Relaxed structures: Ca2BiTaO6

In Ca2BiTaO6, every Bi atom was replaced by Al, Sc or La. Each began in the structure of Ca2BiTaO6, and the atoms and the lattice relaxed within its symmetry.

Ca2BiTaO6 (R-3), relaxed in MS0 (VASP):
{"group": "R-3", "cell": {"a": 5.889, "c": 14.183}, "sites": [["Bi", "3a", 0, 0, 0], ["Ca", "6c", 0, 0, 0.2755], ["O", "18f", 0.0316, 0.287, 0.5838], ["Ta", "3b", 0, 0, 0.5]]}

Ca2BiTaO6 (R-3), relaxed in r2SCAN+D3(BJ)-ATM (our DFT code):
{"group": "R-3", "cell": {"a": 5.855, "c": 14.104}, "sites": [["Bi", "3a", 0, 0, 0], ["Ca", "6c", 0, 0, 0.2755], ["O", "18f", 0.029, 0.2872, 0.5839], ["Ta", "3b", 0, 0, 0.5]]}

Ca2AlTaO6 (R-3), relaxed in MS0 (VASP):
{"group": "R-3", "cell": {"a": 5.422, "c": 13.188}, "sites": [["Al", "3a", 0, 0, 0], ["Ca", "6c", 0, 0, 0.2491], ["O", "18f", 0.0069, 0.5638, 0.7485], ["Ta", "3b", 0, 0, 0.5]]}

Ca2AlTaO6 (R-3), relaxed in r2SCAN+D3(BJ)-ATM (our DFT code):
{"group": "R-3", "cell": {"a": 5.397, "c": 13.122}, "sites": [["Al", "3a", 0, 0, 0], ["Ca", "6c", 0, 0, 0.2483], ["O", "18f", 0.0072, 0.5686, 0.7486], ["Ta", "3b", 0, 0, 0.5]]}

Ca2ScTaO6 (R-3), relaxed in PBEsol (our DFT code):
{"group": "R-3", "cell": {"a": 5.582, "c": 13.609}, "sites": [["Ca", "6c", 0, 0, 0.2596], ["O", "18f", 0.0141, 0.4181, 0.2506], ["Sc", "3a", 0, 0, 0], ["Ta", "3b", 0, 0, 0.5]]}

Ca2ScTaO6 (R-3), relaxed in MS0 (VASP):
{"group": "R-3", "cell": {"a": 5.631, "c": 13.693}, "sites": [["Ca", "6c", 0, 0, 0.2578], ["O", "18f", 0.0146, 0.4223, 0.2499], ["Sc", "3a", 0, 0, 0], ["Ta", "3b", 0, 0, 0.5]]}

Ca2ScTaO6 (R-3), relaxed in r2SCAN+D3(BJ)-ATM (our DFT code):
{"group": "R-3", "cell": {"a": 5.592, "c": 13.603}, "sites": [["Ca", "6c", 0, 0, 0.2568], ["O", "18f", 0.0134, 0.419, 0.2499], ["Sc", "3a", 0, 0, 0], ["Ta", "3b", 0, 0, 0.5]]}

Ca2LaTaO6 (R-3), relaxed in MS0 (VASP):
{"group": "R-3", "cell": {"a": 5.939, "c": 14.273}, "sites": [["Ca", "6c", 0, 0, 0.2787], ["La", "3a", 0, 0, 0], ["O", "18f", 0.0271, 0.2831, 0.5839], ["Ta", "3b", 0, 0, 0.5]]}
